Relaxed structures: SrCaTi2O6

One point defect at a time was put into SrCaTi2O6: Ti-on-Sr antisite; Li interstitial. The perfect cell has 40 atoms. Its lattice was held, and the atoms relaxed.

A neutral Ti-on-Sr antisite in SrCaTi2O6 (I-42m), 40-atom cell, spin-polarized, relaxed in PBEsol (VASP):
{"group": "I-4m2", "cell": {"a": 7.655, "c": 15.627}, "sites": [["Ca", "4e", 0, 0, 0.2472], ["Ca", "4f", 0, 0.5, 0.0006], ["O", "8g", 0.2418, 0.2418, 0.5], ["O", "8h", 0.2393, 0.2607, 0.25], ["O", "8i", 0, 0.1737, 0.1057], ["O", "8i", 0, 0.1997, 0.6318], ["O", "8i", 0, 0.3027, 0.8765], ["O", "8i", 0, 0.3067, 0.3797], ["Sr", "2b", 0, 0, 0.5], ["Sr", "2c", 0, 0.5, 0.25], ["Sr", "2d", 0, 0.5, 0.75], ["Ti", "2a", 0, 0, 0], ["Ti", "16j", 0.2485, 0.2501, 0.6232]]}

A neutral Li interstitial in SrCaTi2O6 (I-42m), 40-atom cell, relaxed in PBEsol (VASP):
41
Lattice="5.4126 -5.4126 0 5.4126 5.4126 0 0 -5.4126 7.8137" pbc="T T T"
Sr 5.395 -5.395 0
Ca 2.727 -2.727 0.013
O 5.327 -2.665 0.002
O 8.077 0.086 0.002
Li 6.883 -1.47 0.111
Ca 3.083 2.33 0.072
O 6.998 -3.779 1.84
O 9.192 -1.585 1.84
O 3.765 -1.593 1.922
O 6.459 -1.046 1.892
O 7.005 1.648 1.922
Ti 5.391 -2.701 1.972
O 1.056 -1.056 1.986
Ti 2.669 -0.028 1.995
Ti 8.113 0.022 1.972
O 4.255 1.158 2.025
Ti 5.44 2.744 1.995
O 4.292 -4.292 2.073
O 5.442 -8.043 3.915
Ca 5.407 -5.407 3.933
O 8.043 -5.442 3.915
Sr 8.136 -2.723 3.887
O 5.469 -2.616 3.889
O 8.029 -0.057 3.889
Ca 5.422 -0.009 3.871
Sr 2.705 -2.705 3.961
O 4.315 -6.514 5.764
Ti 2.683 -5.451 5.831
O 1.098 -4.32 5.775
O 6.514 -4.315 5.764
Ti 5.451 -2.683 5.831
O 4.32 -1.098 5.775
Ti 5.408 -8.125 5.873
Ti 8.125 -5.408 5.873
O 3.862 -3.862 5.86
O 9.235 -3.823 5.894
O 7.051 -1.638 5.964
O 7.062 -7.062 6.077
O 2.726 -5.393 7.803
Sr 5.247 -5.247 7.757
O 5.393 -2.726 7.803
